Computed properties of Cu5Cl3Br2 (Immm)

This crystal was modelled from Ag5Cl3I2 (Immm; itself made from AgCl by substitution) by replacing I by Br, then replacing Ag by Cu.

Method
GPAW relaxed the cell in PBEsol, with GPAW's PBE PAW data sets, plane waves to 550 eV, Gaussian smearing of 0.1 eV. That geometry also served for PBE+rVV10L+U (VASP; U = 5.2 eV on Cu d). A copy was also relaxed with the machine-learned potential PET-OMat-S.

Computing times, on virtual CPUs of a shared server
Method | k-points | One run
PBEsol (GPAW) | 7×7×7 | 4 min on 8 CPUs
PBE+rVV10L+U (VASP) | 7×7×7 | not given
PET-OMat-S | n/a | under 1 s on 1 CPU
One run is the wall time to compute the 10-atom cell from scratch, at fixed geometry with those k-points, plus any analysis of its bands, orbitals and charges, which differs between methods.

A machine-learned potential finds that this structure, once disturbed, distorts and gains at least 157 meV per atom. The formation energy's elemental references include the Br2 molecule.

Properties
Method | Band gap (eV) | Formation energy (eV/atom) | Volume per atom (Å³) | Harmonic-mean electron mass (m_e)
PBEsol | 0.24 | −0.237 | 16.85 | n/a
PBE+rVV10L+U | 1.47 | n/a | n/a | 0.231
PET-OMat-S | n/a | −0.281 | 17.75 | n/a

Stability
At 0 K, PET-OMat-S finds it unstable, with imaginary vibration at the zone centre (down to 73i cm⁻¹).

Structure
The crystal is orthorhombic (Immm). Its primitive cell in extended XYZ format, in Å:
10
Lattice="0 -3.6301 0 -5.155 0 0 2.5775 1.8151 -9.0067" pbc="T T T"
Cl -2.577 0 -1.706
Cl 0 -1.815 0
Cl 0 -1.815 -7.301
Cu 0 0 -1.706
Cu -2.577 -1.815 0
Cu -2.577 -1.815 -7.301
Cu 0 0 -5.549
Cu -2.577 -1.815 -3.458
Br -2.577 0 -5.441
Br 0 -1.815 -3.566